Crystal record: Na4ZrCO6 (C2)

Na4ZrCO6 was built from Li4ZrCO6 (C2; itself made from Li2CO3 by substitution) by replacing Li by Na.

How was it computed?
PBE: plane-wave DFT (VASP), gave the structure
SevenNet-l3i5: machine-learned potential, relaxed for itself

Computing times, on virtual CPUs of a shared server
Method | k-points | One run
PBE (VASP) | 6×6×5 | 3.4 min on 2 CPUs
SevenNet-l3i5 | n/a | 1 s on 1 CPU
One run is the wall time to compute the 12-atom cell from scratch, at fixed geometry with those k-points, plus any analysis of its bands, orbitals and charges, which differs between methods.

The formation energy's elemental references include diamond-cubic C.

Where are the atoms?
data_Na4ZrCO6
_symmetry_space_group_name_H-M 'C2'
_symmetry_Int_Tables_number 5
_cell_length_a 11.124
_cell_length_b 6.023
_cell_length_c 6.297
_cell_angle_alpha 90
_cell_angle_beta 123.07
_cell_angle_gamma 90
loop_
_atom_site_label
_atom_site_fract_x
_atom_site_fract_y
_atom_site_fract_z
Na1 0.3571 0.0563 0.1711
Na2 0.1732 0.4327 0.3634
C1 0 0.0711 0.5
O1 0 0.6224 0
O2 0 0.2852 0.5
O3 0.1839 0.0878 0.2493
O4 0.4358 0.4588 0.2872
Zr1 0 0.9498 0

Na has 4 O at 2.22 to 2.65 Å; Zr has 5 O at 1.96 to 2.28 Å; C has 3 O at 1.29 to 1.31 Å.

What is known of its stability?
At 0 K, SevenNet-l3i5 finds no imaginary vibration at the zone centre.

What does the calculation predict?
Property | Method and value
Band gap (eV) | PBE gives 3.48
Formation energy (eV/atom) | PBE gives −2.034, SevenNet-l3i5 gives −2.006
Volume per atom (Å³) | PBE gives 14.73, SevenNet-l3i5 gives 14.68
Bulk modulus (GPa) | SevenNet-l3i5 gives 38
Harmonic-mean electron mass (m_e) | PBE gives 0.587

In PBE the gap is indirect; the valence edge is mainly O p; the conduction edge is mainly Na s and O s.